Relaxed structures: Ag2AlInTe4

Biaxial strain was applied to Ag2AlInTe4 in the (001) plane. Positive strain is tensile. The atoms and the rest of the lattice relaxed, so that the only stress is the imposed one.

Ag2AlInTe4 (I-4), relaxed in PBE (GPAW):
{"group": "I-4", "cell": {"a": 6.472, "c": 12.604}, "sites": [["Ag", "2b", 0, 0, 0.5], ["Ag", "2c", 0, 0.5, 0.25], ["Al", "2d", 0, 0.5, 0.75], ["In", "2a", 0, 0, 0], ["Te", "8g", 0.2371, 0.2571, 0.6307]]}

Ag2AlInTe4 (I-4), -1.6% biaxial strain in the (001) plane, relaxed in r2SCAN (VASP):
{"group": "I-4", "cell": {"a": 6.339, "c": 12.738}, "sites": [["Ag", "2a", 0, 0, 0], ["Ag", "2d", 0, 0.5, 0.75], ["Al", "2c", 0, 0.5, 0.25], ["In", "2b", 0, 0, 0.5], ["Te", "8g", 0.2371, 0.2579, 0.1307]]}

Ag2AlInTe4 (I-4), -1.6% biaxial strain in the (001) plane, relaxed in PBE (GPAW):
{"group": "C2", "cell": {"a": 9.004, "b": 12.87, "c": 6.367, "beta": 135.0}, "sites": [["Ag", "2a", 0, 0, 0], ["Ag", "2b", 0, 0.25, 0.5], ["Al", "2b", 0, 0.75, 0.5], ["In", "2a", 0, 0.5, 0], ["Te", "4c", 0.2371, 0.8693, 0.4931], ["Te", "4c", 0.244, 0.6307, 0.9812]]}

Ag2AlInTe4 (I-4), -0.8% biaxial strain in the (001) plane, relaxed in r2SCAN (VASP):
{"group": "I-4", "cell": {"a": 6.39, "c": 12.604}, "sites": [["Ag", "2a", 0, 0, 0], ["Ag", "2d", 0, 0.5, 0.75], ["Al", "2c", 0, 0.5, 0.25], ["In", "2b", 0, 0, 0.5], ["Te", "8g", 0.2371, 0.2585, 0.1307]]}

Ag2AlInTe4 (I-4), -0.8% biaxial strain in the (001) plane, relaxed in PBE (GPAW):
{"group": "C2", "cell": {"a": 9.077, "b": 12.739, "c": 6.419, "beta": 135.0}, "sites": [["Ag", "2a", 0, 0, 0], ["Ag", "2b", 0, 0.25, 0.5], ["Al", "2b", 0, 0.75, 0.5], ["In", "2a", 0, 0.5, 0], ["Te", "4c", 0.2371, 0.8693, 0.4936], ["Te", "4c", 0.2435, 0.6307, 0.9806]]}

Ag2AlInTe4 (I-4), +0.8% biaxial strain in the (001) plane, relaxed in r2SCAN (VASP):
{"group": "I-4", "cell": {"a": 6.493, "c": 12.332}, "sites": [["Ag", "2a", 0, 0, 0], ["Ag", "2d", 0, 0.5, 0.75], ["Al", "2c", 0, 0.5, 0.25], ["In", "2b", 0, 0, 0.5], ["Te", "8g", 0.237, 0.2597, 0.1307]]}

Ag2AlInTe4 (I-4), +0.8% biaxial strain in the (001) plane, relaxed in PBE (GPAW):
{"group": "C2", "cell": {"a": 9.224, "b": 12.475, "c": 6.522, "beta": 135.0}, "sites": [["Ag", "2a", 0, 0, 0], ["Ag", "2b", 0, 0.25, 0.5], ["Al", "2b", 0, 0.75, 0.5], ["In", "2a", 0, 0.5, 0], ["Te", "4c", 0.2371, 0.8692, 0.4948], ["Te", "4c", 0.2423, 0.6308, 0.9793]]}

Ag2AlInTe4 (I-4), +1.6% biaxial strain in the (001) plane, relaxed in r2SCAN (VASP):
{"group": "I-4", "cell": {"a": 6.545, "c": 12.193}, "sites": [["Ag", "2a", 0, 0, 0], ["Ag", "2d", 0, 0.5, 0.75], ["Al", "2c", 0, 0.5, 0.25], ["In", "2b", 0, 0, 0.5], ["Te", "8g", 0.237, 0.2604, 0.1308]]}

Ag2AlInTe4 (I-4), +1.6% biaxial strain in the (001) plane, relaxed in PBE (GPAW):
{"group": "C2", "cell": {"a": 9.297, "b": 12.341, "c": 6.574, "beta": 135.0}, "sites": [["Ag", "2a", 0, 0, 0], ["Ag", "2b", 0, 0.25, 0.5], ["Al", "2b", 0, 0.75, 0.5], ["In", "2a", 0, 0.5, 0], ["Te", "4c", 0.2371, 0.8692, 0.4954], ["Te", "4c", 0.2416, 0.6308, 0.9787]]}

Ag2AlInTe4 (I-4), +1.6% biaxial strain in the (001) plane, other dimensions held, relaxed in r2SCAN (VASP):
{"group": "I-4", "cell": {"a": 6.545, "c": 12.469}, "sites": [["Ag", "2a", 0, 0, 0], ["Ag", "2d", 0, 0.5, 0.75], ["Al", "2c", 0, 0.5, 0.25], ["In", "2b", 0, 0, 0.5], ["Te", "8g", 0.237, 0.2608, 0.1307]]}

Ag2AlInTe4 (I-4), +1.6% biaxial strain in the (001) plane, other dimensions held, relaxed in PBE (GPAW):
{"group": "C2", "cell": {"a": 9.297, "b": 12.611, "c": 6.574, "beta": 135.0}, "sites": [["Ag", "2a", 0, 0, 0], ["Ag", "2b", 0, 0.25, 0.5], ["Al", "2b", 0, 0.75, 0.5], ["In", "2a", 0, 0.5, 0], ["Te", "4c", 0.237, 0.8692, 0.4957], ["Te", "4c", 0.2413, 0.6308, 0.9782]]}
